Relaxed structures: Tc

In pure Tc, one Tc atom in 27 was replaced by Mn, Mo or Ru. All runs used one cell of 27 atoms, in which the atoms and the lattice relaxed.

Mn substituting for Tc in Tc (Fm-3m), 1 in 27, spin-polarized, relaxed in PBE (Quantum ESPRESSO):
{"group": "Fm-3m", "cell": {"a": 11.582}, "sites": [["Mn", "4a", 0, 0, 0], ["Tc", "24e", 0, 0, 0.3337], ["Tc", "32f", 0.1665, 0.1665, 0.3335], ["Tc", "48h", 0, 0.1661, 0.1661]]}

Mo substituting for Tc in Tc (Fm-3m), 1 in 27, relaxed in PBE (Quantum ESPRESSO):
{"group": "Fm-3m", "cell": {"a": 11.619}, "sites": [["Mo", "4a", 0, 0, 0], ["Tc", "24e", 0, 0, 0.3329], ["Tc", "32f", 0.1669, 0.1669, 0.3331], ["Tc", "48h", 0, 0.1682, 0.1682]]}

Ru substituting for Tc in Tc (Fm-3m), 1 in 27, relaxed in PBE (Quantum ESPRESSO):
{"group": "Fm-3m", "cell": {"a": 11.597}, "sites": [["Ru", "4a", 0, 0, 0], ["Tc", "24e", 0, 0, 0.3337], ["Tc", "32f", 0.1665, 0.1665, 0.3335], ["Tc", "48h", 0, 0.1662, 0.1662]]}
